Relaxed structures: RhSn4

Films of RhSn4 with (001) faces were cut to different thicknesses. Each has the bulk's composition, and bare surfaces. The in-plane lattice was held at the bulk's, and all atoms relaxed.

RhSn4 (I41/acd), relaxed in r2SCAN:
{"group": "I4_1/acd", "origin": 2, "cell": {"a": 6.292, "c": 23.565}, "sites": [["Rh", "8b", 0, 0.25, 0.125], ["Sn", "32g", 0.1823, 0.0666, 0.8112]]}

RhSn4 (I41/acd), relaxed in PBEsol:
{"group": "I4_1/acd", "origin": 2, "cell": {"a": 6.261, "c": 23.24}, "sites": [["Rh", "8b", 0, 0.25, 0.125], ["Sn", "32g", 0.1776, 0.0715, 0.4386]]}

The (001) surface of RhSn4 (I41/acd), 5.8 Å film, relaxed in r2SCAN:
10
Lattice="6.291 0 0 0 6.291 0 0 0 15.9529" pbc="T T F"
Sn 4.231 1.085 6.544
Sn 1.085 2.06 6.544
Sn 5.206 4.231 6.544
Sn 2.06 5.206 6.544
Rh 0 0 7.976
Rh 3.146 3.146 7.976
Sn 2.06 1.085 9.409
Sn 5.206 2.06 9.409
Sn 1.085 4.231 9.409
Sn 4.231 5.206 9.409

The (001) surface of RhSn4 (I41/acd), 5.8 Å film, relaxed in PBEsol:
10
Lattice="6.2606 0 0 0 6.2606 0 0 0 15.9529" pbc="T T F"
Sn 4.202 1.072 6.554
Sn 1.072 2.059 6.554
Sn 5.189 4.202 6.554
Sn 2.059 5.189 6.554
Rh 0 0 7.976
Rh 3.13 3.13 7.976
Sn 2.059 1.072 9.399
Sn 5.189 2.059 9.399
Sn 1.072 4.202 9.399
Sn 4.202 5.189 9.399

The (001) surface of RhSn4 (I41/acd), 11.6 Å film, relaxed in r2SCAN:
20
Lattice="6.291 0 0 0 6.291 0 0 0 21.7604" pbc="T T F"
Sn 4.511 1.355 6.443
Sn 1.365 1.791 6.443
Sn 4.926 4.5 6.443
Sn 1.781 4.936 6.443
Rh 0 0 8.101
Rh 3.146 3.146 8.101
Sn 2.041 1.09 9.444
Sn 5.186 2.055 9.444
Sn 1.105 4.236 9.444
Sn 4.25 5.201 9.444
Sn 1.105 1.09 12.317
Sn 4.25 2.055 12.317
Sn 2.041 4.236 12.317
Sn 5.186 5.201 12.317
Rh 3.146 0 13.659
Rh 0 3.146 13.659
Sn 4.926 1.355 15.317
Sn 1.781 1.791 15.317
Sn 4.511 4.5 15.317
Sn 1.365 4.936 15.317

The (001) surface of RhSn4 (I41/acd), 11.6 Å film, relaxed in PBEsol:
20
Lattice="6.2606 0 0 0 6.2606 0 0 0 21.7604" pbc="T T F"
Sn 4.28 1.147 6.543
Sn 1.15 1.984 6.543
Sn 5.111 4.277 6.543
Sn 1.981 5.114 6.543
Rh 0 0 8.086
Rh 3.13 3.13 8.086
Sn 2.059 1.069 9.447
Sn 5.19 2.062 9.447
Sn 1.071 4.199 9.447
Sn 4.201 5.192 9.447
Sn 1.071 1.069 12.314
Sn 4.201 2.062 12.314
Sn 2.059 4.199 12.314
Sn 5.19 5.192 12.314
Rh 3.13 0 13.674
Rh 0 3.13 13.674
Sn 5.111 1.147 15.217
Sn 1.981 1.984 15.217
Sn 4.28 4.277 15.217
Sn 1.15 5.114 15.217

The (001) surface of RhSn4 (I41/acd), 17.4 Å film, relaxed in r2SCAN:
30
Lattice="6.291 0 0 0 6.291 0 0 0 27.5678" pbc="T T F"
Sn 4.49 1.336 6.441
Sn 1.344 1.81 6.441
Sn 4.947 4.481 6.441
Sn 1.801 4.955 6.441
Rh 0 0 8.096
Rh 3.146 3.146 8.096
Sn 2.055 1.081 9.43
Sn 5.201 2.064 9.43
Sn 1.09 4.227 9.43
Sn 4.236 5.21 9.43
Sn 1.148 1.13 12.303
Sn 4.293 2.016 12.303
Sn 1.998 4.276 12.303
Sn 5.144 5.161 12.303
Rh 3.146 0 13.784
Rh 0 3.146 13.784
Sn 5.161 1.148 15.265
Sn 2.016 1.998 15.265
Sn 4.276 4.293 15.265
Sn 1.13 5.144 15.265
Sn 2.064 1.09 18.138
Sn 5.21 2.055 18.138
Sn 1.081 4.236 18.138
Sn 4.227 5.201 18.138
Rh 0 0 19.472
Rh 3.146 3.146 19.472
Sn 4.481 1.344 21.126
Sn 1.336 1.801 21.126
Sn 4.955 4.49 21.126
Sn 1.81 4.947 21.126

The (001) surface of RhSn4 (I41/acd), 17.4 Å film, relaxed in PBEsol:
30
Lattice="6.2606 0 0 0 6.2606 0 0 0 27.5678" pbc="T T F"
Sn 4.328 1.192 6.562
Sn 1.198 1.939 6.562
Sn 5.063 4.322 6.562
Sn 1.932 5.069 6.562
Rh 0 0 8.138
Rh 3.13 3.13 8.138
Sn 2.056 1.076 9.488
Sn 5.186 2.055 9.488
Sn 1.074 4.206 9.488
Sn 4.205 5.185 9.488
Sn 1.099 1.098 12.332
Sn 4.23 2.032 12.332
Sn 2.031 4.228 12.332
Sn 5.161 5.162 12.332
Rh 3.13 0 13.784
Rh 0 3.13 13.784
Sn 5.162 1.099 15.235
Sn 2.032 2.031 15.235
Sn 4.228 4.23 15.235
Sn 1.098 5.161 15.235
Sn 2.055 1.074 18.08
Sn 5.185 2.056 18.08
Sn 1.076 4.205 18.08
Sn 4.206 5.186 18.08
Rh 0 0 19.429
Rh 3.13 3.13 19.429
Sn 4.322 1.198 21.005
Sn 1.192 1.932 21.005
Sn 5.069 4.328 21.005
Sn 1.939 5.063 21.005
